Relaxed structures: SnO

In a sheet of SnO, every Sn atom was replaced by Ni, Cd or Pb. Each began in the structure of SnO, and the atoms and the in-plane lattice relaxed within its symmetry.

A sheet of CdO, relaxed in PBE (VASP):
4
Lattice="4.4762 0 0 0 4.4762 0 0 0 15.4234" pbc="T T F"
Cd 2.238 0 7.569
O 0 0 7.712
O 2.238 2.238 7.712
Cd 0 2.238 7.855
